AgGa3 (Cmmm)

AgGa3 was derived from AgIn3 (C2/m; itself made from In by substitution) by replacing In by Ga.

We optimised the atoms and lattice with plane-wave r2SCAN in VASP, keeping the symmetry. For comparison we relaxed it with PBEsol (VASP) and the machine-learned potential SevenNet-l3i5.

Computing times, on virtual CPUs of a shared server
Method | k-points | One run
r2SCAN (VASP) | 7×7×11 | 2.1 min on 1 CPU
PBEsol (VASP) | 7×7×11 | 45 s on 1 CPU
SevenNet-l3i5 | n/a | under 1 s on 1 CPU
One run is the wall time to compute the 4-atom cell from scratch, at fixed geometry with those k-points, plus any analysis of its bands, orbitals and charges, which differs between methods.

A machine-learned potential finds that this structure, once disturbed, distorts and gains at least 14 meV per atom. The density of states is a broadened average over interpolated bands, and can be 20% or more from the value at the Fermi level itself. The Fermi velocity is from interpolated bands, which at times puts it 10 to 20% too low.

{"space_group": "Cmmm (No. 65)", "abc_angstrom": [5.665, 8.032, 3.073], "angles": [90, 90, 90], "sites": [["Ag", "2b", 0, 0.5, 0], ["Ga", "2a", 0, 0, 0], ["Ga", "4f", 0.25, 0.25, 0.5]]}

At 0 K, SevenNet-l3i5 finds it unstable, with imaginary vibration at the zone centre (down to 26i cm⁻¹). In r2SCAN it is unstable against its elements.

Property | Method and value
Formation energy (eV/atom) | r2SCAN gives 0.108, PBEsol gives 0.011, SevenNet-l3i5 gives 0.050
Volume per atom (Å³) | r2SCAN gives 17.48, PBEsol gives 17.14, SevenNet-l3i5 gives 18.80
Density of states at E_F (states/eV per atom) | r2SCAN gives 0.34, PBEsol gives 0.36
Mean Fermi velocity (10⁵ m/s) | r2SCAN gives 11.9, PBEsol gives 11.3

It has no band gap in r2SCAN, and the states at the Fermi level are mainly Ga p and Ga s.